Crystal record: UIrPb2 (Immm)

UIrPb2 was modelled from UIrGe2 (Immm) by replacing Ge by Pb.

The geometry is from PBEsol (VASP, 500 eV cutoff) under symmetry constraints. Values from the machine-learned potential PET-OMat-S follow a separate relaxation.

Computing times, on virtual CPUs of a shared Intel Xeon server
Method | k-points | One run
PBEsol (VASP) | 7×7×7 | not given
MS1 (VASP) | 7×7×7 | not given
r2SCAN (our DFT code) | 7×7×7 | 3.9 min on 16 CPUs
PET-OMat-S | n/a | under 1 s on 1 CPU
One run is the wall time to compute the 16-atom cell from scratch, at fixed geometry with those k-points, plus any analysis of its bands, orbitals and charges, which differs between methods.

An atom moved by 1.1 Å as the cell relaxed, so its bonds may not be those that it was built with. The cell's proportions changed by 69% as it relaxed. A machine-learned potential finds that this structure, once disturbed, distorts and gains at least 133 meV per atom. In compounds of U, Np and Pu the orbital moment opposes the spin and is usually the larger, so a spin moment doesn't compare with a measured moment. Several 5f metals to which DFT gives moments, such as δ-Pu and UAl2, really have no magnetic order. Spin-orbit coupling is left out of the properties listed below, though it is strong in a 5f shell. Spin-orbit coupling splits 5f bands by about 1 eV, so the gaps, masses and densities of states of a method without it are rough. PBEsol: Without a Hubbard U, the 5f levels lie too near the Fermi level, and PBEsol's volumes for magnetic 5f compounds are typically 4 to 5% below the measured ones. The density of states is a broadened average over interpolated bands, and can be 20% or more from the value at the Fermi level itself. The spins were started parallel, and another order may lie lower.

data_UIrPb2
_symmetry_space_group_name_H-M 'Immm'
_symmetry_Int_Tables_number 71
_cell_length_a 3.409
_cell_length_b 10.757
_cell_length_c 21.236
_cell_angle_alpha 90
_cell_angle_beta 90
_cell_angle_gamma 90
loop_
_atom_site_label
_atom_site_fract_x
_atom_site_fract_y
_atom_site_fract_z
Pb1 0.5 0 0.0736
Pb2 0 0 0.43
Pb3 0 0.1694 0.199
Ir1 0 0.2491 0.4064
U1 0 0.2515 0
U2 0 0.5 0.1956

Method | Formation energy (eV/atom) | Spin moment per atom (μB) | Volume per atom (Å³) | Density of states within 0.4 eV of E_F (states/eV per atom)
PBEsol | 0.218 | 0.45 | 24.34 | 1.60
PET-OMat-S | 0.116 | n/a | 25.70 | n/a

It has no band gap in PBEsol, and the states at the Fermi level are mainly U f. r2SCAN in our DFT code disagrees on the density of states within 0.4 eV of E_F, giving 0.80 states/eV per atom. MS1 in the program VASP disagrees on the density of states within 0.4 eV of E_F, giving 0.99 states/eV per atom. LDA in our DFT code has no result, as it didn't converge within the allowed steps.

At 0 K, PET-OMat-S finds it unstable, with imaginary vibration at the zone centre (down to 27i cm⁻¹). In PBEsol it is unstable against its elements.